Relaxed structures: Cr4Fe5

In Cr4Fe5, one Cr atom in 12 was replaced by V or Co. All runs used one cell of 27 atoms, in which the atoms and the lattice relaxed.

Cr4Fe5 (I4/mmm), spin-polarized, relaxed in PBEsol:
{"group": "I4/mmm", "cell": {"a": 8.31, "c": 2.844}, "sites": [["Cr", "8i", 0, 0.3359, 0], ["Fe", "2a", 0, 0, 0], ["Fe", "8h", 0.166, 0.166, 0.5]]}

Cr4Fe5 (I4/mmm), spin-polarized, relaxed in r2SCAN+rVV10:
{"group": "I4/mmm", "cell": {"a": 8.45, "c": 2.861}, "sites": [["Cr", "8i", 0, 0.3389, 0], ["Fe", "2a", 0, 0, 0], ["Fe", "8h", 0.1664, 0.1664, 0.5]]}

V substituting for Cr in Cr4Fe5 (I4/mmm), 1 in 12, spin-polarized, relaxed in r2SCAN (doubtful):
{"group": "Imm2", "cell": {"a": 8.649, "b": 8.735, "c": 8.537}, "sites": [["Cr", "2a", 0, 0, 0.6632], ["Cr", "4c", 0.1622, 0.5, 0.5004], ["Cr", "4d", 0, 0.3331, 0.6634], ["Cr", "4d", 0, 0.3342, 0.3368], ["Cr", "8e", 0.1626, 0.1673, 0.5008], ["Fe", "2a", 0, 0, 0.9985], ["Fe", "4c", 0.1642, 0.5, 0.8318], ["Fe", "4c", 0.1645, 0.5, 0.1689], ["Fe", "4d", 0, 0.3334, 0.0002], ["Fe", "8e", 0.1643, 0.1667, 0.8314], ["Fe", "8e", 0.1645, 0.1672, 0.1689], ["V", "2a", 0, 0, 0.3311]]}

V substituting for Cr in Cr4Fe5 (I4/mmm), 1 in 12, spin-polarized, relaxed in PBEsol:
{"group": "Imm2", "cell": {"a": 8.325, "b": 8.536, "c": 8.325}, "sites": [["Cr", "2a", 0, 0, 0.6632], ["Cr", "4c", 0.1644, 0.5, 0.5005], ["Cr", "4d", 0, 0.3332, 0.6643], ["Cr", "4d", 0, 0.3337, 0.336], ["Cr", "8e", 0.1649, 0.1677, 0.5014], ["Fe", "2a", 0, 0, 0.9989], ["Fe", "4c", 0.1657, 0.5, 0.8341], ["Fe", "4c", 0.166, 0.5, 0.1663], ["Fe", "4d", 0, 0.3337, 0], ["Fe", "8e", 0.1661, 0.1666, 0.8346], ["Fe", "8e", 0.1669, 0.1681, 0.1654], ["V", "2a", 0, 0, 0.3301]]}

V substituting for Cr in Cr4Fe5 (I4/mmm), 1 in 12, spin-polarized, relaxed in r2SCAN+rVV10 (doubtful):
{"group": "Imm2", "cell": {"a": 8.595, "b": 8.696, "c": 8.492}, "sites": [["Cr", "2a", 0, 0, 0.6631], ["Cr", "4c", 0.1624, 0.5, 0.5004], ["Cr", "4d", 0, 0.3331, 0.6634], ["Cr", "4d", 0, 0.3341, 0.3368], ["Cr", "8e", 0.1629, 0.1673, 0.5008], ["Fe", "2a", 0, 0, 0.9986], ["Fe", "4c", 0.1643, 0.5, 0.8319], ["Fe", "4c", 0.1646, 0.5, 0.1688], ["Fe", "4d", 0, 0.3335, 0.0002], ["Fe", "8e", 0.1644, 0.1667, 0.8316], ["Fe", "8e", 0.1648, 0.1674, 0.1685], ["V", "2a", 0, 0, 0.3312]]}

Co substituting for Cr in Cr4Fe5 (I4/mmm), 1 in 12, spin-polarized, relaxed in r2SCAN (doubtful):
{"group": "Imm2", "cell": {"a": 8.565, "b": 8.709, "c": 8.659}, "sites": [["Co", "2a", 0, 0, 0.3222], ["Cr", "2a", 0, 0, 0.6567], ["Cr", "4c", 0.1638, 0.5, 0.5009], ["Cr", "4d", 0, 0.3336, 0.3402], ["Cr", "4d", 0, 0.3341, 0.6621], ["Cr", "8e", 0.1638, 0.1682, 0.5009], ["Fe", "2a", 0, 0, 0.9943], ["Fe", "4c", 0.1685, 0.5, 0.8384], ["Fe", "4c", 0.1687, 0.5, 0.1648], ["Fe", "4d", 0, 0.3335, 0.0008], ["Fe", "8e", 0.1663, 0.1645, 0.1667], ["Fe", "8e", 0.1684, 0.1664, 0.8354]]}

Co substituting for Cr in Cr4Fe5 (I4/mmm), 1 in 12, spin-polarized, relaxed in PBEsol:
{"group": "Imm2", "cell": {"a": 8.322, "b": 8.526, "c": 8.3}, "sites": [["Co", "2a", 0, 0, 0.3311], ["Cr", "2a", 0, 0, 0.6596], ["Cr", "4c", 0.1638, 0.5, 0.5003], ["Cr", "4d", 0, 0.3314, 0.3362], ["Cr", "4d", 0, 0.334, 0.665], ["Cr", "8e", 0.1643, 0.1694, 0.5021], ["Fe", "2a", 0, 0, 0.9989], ["Fe", "4c", 0.1658, 0.5, 0.1663], ["Fe", "4c", 0.168, 0.5, 0.835], ["Fe", "4d", 0, 0.3333, 0.0001], ["Fe", "8e", 0.1665, 0.1669, 0.8337], ["Fe", "8e", 0.1666, 0.1668, 0.1654]]}

Co substituting for Cr in Cr4Fe5 (I4/mmm), 1 in 12, spin-polarized, relaxed in r2SCAN+rVV10 (doubtful):
{"group": "Imm2", "cell": {"a": 8.523, "b": 8.674, "c": 8.606}, "sites": [["Co", "2a", 0, 0, 0.323], ["Cr", "2a", 0, 0, 0.6566], ["Cr", "4c", 0.1638, 0.5, 0.5007], ["Cr", "4d", 0, 0.3335, 0.3399], ["Cr", "4d", 0, 0.3342, 0.6623], ["Cr", "8e", 0.1637, 0.1683, 0.501], ["Fe", "2a", 0, 0, 0.9947], ["Fe", "4c", 0.1686, 0.5, 0.1649], ["Fe", "4c", 0.1688, 0.5, 0.8383], ["Fe", "4d", 0, 0.3336, 0.0007], ["Fe", "8e", 0.1664, 0.1648, 0.1666], ["Fe", "8e", 0.1684, 0.1665, 0.8354]]}
